Au3Zn8 (C2/m)

Au3Zn8 was built from Au3Cu8 (C2/m) by replacing Cu by Zn.

The geometry is from r2SCAN (our DFT code, 500 eV cutoff) under symmetry constraints. Values from the hybrid HSE06 (our DFT code) and the machine-learned potential PET-OMat-S follow a separate relaxation.

Computing times, on virtual CPUs of a shared AMD EPYC server
Method | k-points | One run
r2SCAN (our DFT code) | 10×10×4 | 2.4 min on 1 CPU
r2SCAN (GPAW) | 10×10×4 | not given
r2SCAN+SOC (our DFT code) | 10×10×4 | 90 s on 6 CPUs
HSE06 (our DFT code) | 10×10×4 | 76 s on 12 CPUs
PET-OMat-S | n/a | under 1 s on 1 CPU
One run is the wall time to compute the 11-atom cell from scratch, at fixed geometry with those k-points, plus any analysis of its bands, orbitals and charges, which differs between methods.

HSE06 tends to make a metal's bands too wide and its moments too large, so a GGA is often nearer to measurement. The density of states is a broadened average over interpolated bands, and can be 20% or more from the value at the Fermi level itself.

The crystal is monoclinic (C2/m). Its primitive cell in fractional coordinates:
a, b, c = 4.781, 4.781, 9.982 Å; α, β, γ = 103.1°, 103.1°, 47.56°
Zn 0.1777 0.1777 0.2732
Zn 0.8223 0.8223 0.7268
Zn 0.2755 0.2755 0.9128
Zn 0.7245 0.7245 0.0872
Zn 0.3673 0.3673 0.547
Zn 0.6327 0.6327 0.453
Zn 0.454 0.454 0.1832
Zn 0.546 0.546 0.8168
Au 0 0 0
Au 0.1012 0.1012 0.6445
Au 0.8988 0.8988 0.3555

Method | Formation energy (eV/atom) | Volume per atom (Å³) | Bulk modulus (GPa) | Density of states within 0.4 eV of E_F (states/eV per atom)
r2SCAN | −0.148 | 14.83 | n/a | 0.21
HSE06 | −0.172 | 15.25 | n/a | 0.18
PET-OMat-S | −0.159 | 15.56 | 92 | n/a

It has no band gap in r2SCAN. It has none in HSE06 either.

At 0 K, PET-OMat-S finds no imaginary vibration in a supercell of 44 atoms.